TaCo4Al5 (P4/mmm)

This crystal was derived from TaNi4Al5 (P4/mmm) by replacing Ni by Co.

The geometry is from r2SCAN (our DFT code, 500 eV cutoff) under symmetry constraints. Values from PBEsol (our DFT code) follow a separate relaxation.

Computing times, on virtual CPUs of a shared AMD EPYC server
Method | k-points | One run
r2SCAN (our DFT code) | 12×12×2 | 42 s on 1 CPU
PBEsol (our DFT code) | 12×12×2 | 26 s on 1 CPU
r2SCAN+rVV10 (VASP) | 12×12×2 | not given
mBEEF (VASP) | 12×12×2 | not given
HSE06 (our DFT code) | 11×11×2 | 41 s on 4 CPUs
HISS+SOC (our DFT code) | 11×11×2 | 5.2 min on 16 CPUs
One run is the wall time to compute the 10-atom cell from scratch, at fixed geometry with those k-points, plus any analysis of its bands, orbitals and charges, which differs between methods.

The properties listed below are for a state with no moment on Co. The resistivity is only the part that phonons cause in a perfect, ordered crystal, by the Boltzmann equation with harmonic phonons and no thermal expansion. In tests, half of 74 compounds measured 1.1 to 2 times r2SCAN's value, or 1.2 to 2.1 times PBEsol's, in part from their defects. A quarter measured more, carbides often several times as much, and a few about a third less than was computed. Spin-orbit coupling is left out, and can matter with Ta: in tests with Ta, W, Re, Ir and Pt, leaving it out put the resistivity 4 to 36% low. The mean over directions is the inverse of the mean conductivity, and is near a polycrystal's value.

Method | Formation energy (eV/atom) | Volume per atom (Å³) | Resistivity from phonons at 300 K (mean over directions), in μΩ cm | Bulk modulus (GPa)
r2SCAN | −0.490 | 12.29 | 11.0 | n/a
PBEsol | −0.541 | 12.24 | 11.2 | 186

It has no band gap in r2SCAN, and the states at the Fermi level are mainly Co d. It has none in HSE06 or HISS+SOC either. The force field EAM has no result, as it relaxes the crystal to another structure.

At 0 K, r2SCAN finds no imaginary vibration in a supercell of 500 atoms.

data_TaCo4Al5
_symmetry_space_group_name_H-M 'P4/mmm'
_symmetry_Int_Tables_number 123
_cell_length_a 2.828
_cell_length_b 2.828
_cell_length_c 15.368
_cell_angle_alpha 90
_cell_angle_beta 90
_cell_angle_gamma 90
loop_
_atom_site_label
_atom_site_fract_x
_atom_site_fract_y
_atom_site_fract_z
Al1 0.5 0.5 0.5
Al2 0.5 0.5 0.1324
Al3 0.5 0.5 0.3159
Co1 0 0 0.2239
Co2 0 0 0.4083
Ta1 0 0 0